Relaxed structures: Ru3Co2Rh3

Hydrostatic pressure was applied to Ru3Co2Rh3. The atoms and the lattice relaxed at each pressure.

Ru3Co2Rh3 (Pmm2), spin-polarized, relaxed in PBEsol (VASP):
{"group": "Pmm2", "cell": {"a": 2.659, "b": 4.181, "c": 9.134}, "sites": [["Co", "1d", 0.5, 0.5, 0.4088], ["Co", "1d", 0.5, 0.5, 0.9165], ["Rh", "1a", 0, 0, 0.4916], ["Rh", "1b", 0, 0.5, 0.6634], ["Rh", "1c", 0.5, 0, 0.7513], ["Ru", "1a", 0, 0, 0.9952], ["Ru", "1b", 0, 0.5, 0.1611], ["Ru", "1c", 0.5, 0, 0.2479]]}

Ru3Co2Rh3 (Pmm2), spin-polarized, relaxed in BEEF-vdW (VASP) (doubtful):
{"group": "Pmm2", "cell": {"a": 2.704, "b": 4.268, "c": 9.303}, "sites": [["Co", "1d", 0.5, 0.5, 0.4088], ["Co", "1d", 0.5, 0.5, 0.9165], ["Rh", "1a", 0, 0, 0.4915], ["Rh", "1b", 0, 0.5, 0.663], ["Rh", "1c", 0.5, 0, 0.7512], ["Ru", "1a", 0, 0, 0.9964], ["Ru", "1b", 0, 0.5, 0.1611], ["Ru", "1c", 0.5, 0, 0.2473]]}

Ru3Co2Rh3 (Pmm2), at 2.5 GPa, spin-polarized, relaxed in PBEsol (VASP):
{"group": "Pmm2", "cell": {"a": 2.651, "b": 4.17, "c": 9.108}, "sites": [["Co", "1d", 0.5, 0.5, 0.4089], ["Co", "1d", 0.5, 0.5, 0.9164], ["Rh", "1a", 0, 0, 0.4917], ["Rh", "1b", 0, 0.5, 0.6634], ["Rh", "1c", 0.5, 0, 0.7512], ["Ru", "1a", 0, 0, 0.9951], ["Ru", "1b", 0, 0.5, 0.1611], ["Ru", "1c", 0.5, 0, 0.248]]}

Ru3Co2Rh3 (Pmm2), at 2.5 GPa, spin-polarized, relaxed in BEEF-vdW (VASP) (doubtful):
{"group": "Pmm2", "cell": {"a": 2.695, "b": 4.254, "c": 9.269}, "sites": [["Co", "1d", 0.5, 0.5, 0.409], ["Co", "1d", 0.5, 0.5, 0.9164], ["Rh", "1a", 0, 0, 0.4915], ["Rh", "1b", 0, 0.5, 0.663], ["Rh", "1c", 0.5, 0, 0.7512], ["Ru", "1a", 0, 0, 0.9962], ["Ru", "1b", 0, 0.5, 0.1611], ["Ru", "1c", 0.5, 0, 0.2474]]}

Ru3Co2Rh3 (Pmm2), at 5 GPa, spin-polarized, relaxed in PBEsol (VASP):
{"group": "Pmm2", "cell": {"a": 2.644, "b": 4.16, "c": 9.083}, "sites": [["Co", "1d", 0.5, 0.5, 0.409], ["Co", "1d", 0.5, 0.5, 0.9163], ["Rh", "1a", 0, 0, 0.4917], ["Rh", "1b", 0, 0.5, 0.6634], ["Rh", "1c", 0.5, 0, 0.7512], ["Ru", "1a", 0, 0, 0.995], ["Ru", "1b", 0, 0.5, 0.1612], ["Ru", "1c", 0.5, 0, 0.2481]]}

Ru3Co2Rh3 (Pmm2), at 5 GPa, spin-polarized, relaxed in BEEF-vdW (VASP) (doubtful):
{"group": "Pmm2", "cell": {"a": 2.686, "b": 4.24, "c": 9.237}, "sites": [["Co", "1d", 0.5, 0.5, 0.4091], ["Co", "1d", 0.5, 0.5, 0.9163], ["Rh", "1a", 0, 0, 0.4916], ["Rh", "1b", 0, 0.5, 0.663], ["Rh", "1c", 0.5, 0, 0.7511], ["Ru", "1a", 0, 0, 0.996], ["Ru", "1b", 0, 0.5, 0.1612], ["Ru", "1c", 0.5, 0, 0.2475]]}

Ru3Co2Rh3 (Pmm2), at 7.5 GPa, spin-polarized, relaxed in PBEsol (VASP):
{"group": "Pmm2", "cell": {"a": 2.637, "b": 4.149, "c": 9.059}, "sites": [["Co", "1d", 0.5, 0.5, 0.4091], ["Co", "1d", 0.5, 0.5, 0.9162], ["Rh", "1a", 0, 0, 0.4918], ["Rh", "1b", 0, 0.5, 0.6633], ["Rh", "1c", 0.5, 0, 0.7511], ["Ru", "1a", 0, 0, 0.9949], ["Ru", "1b", 0, 0.5, 0.1612], ["Ru", "1c", 0.5, 0, 0.2481]]}

Ru3Co2Rh3 (Pmm2), at 7.5 GPa, spin-polarized, relaxed in BEEF-vdW (VASP) (doubtful):
{"group": "Pmm2", "cell": {"a": 2.678, "b": 4.226, "c": 9.206}, "sites": [["Co", "1d", 0.5, 0.5, 0.4092], ["Co", "1d", 0.5, 0.5, 0.9163], ["Rh", "1a", 0, 0, 0.4916], ["Rh", "1b", 0, 0.5, 0.6631], ["Rh", "1c", 0.5, 0, 0.7511], ["Ru", "1a", 0, 0, 0.9958], ["Ru", "1b", 0, 0.5, 0.1612], ["Ru", "1c", 0.5, 0, 0.2476]]}
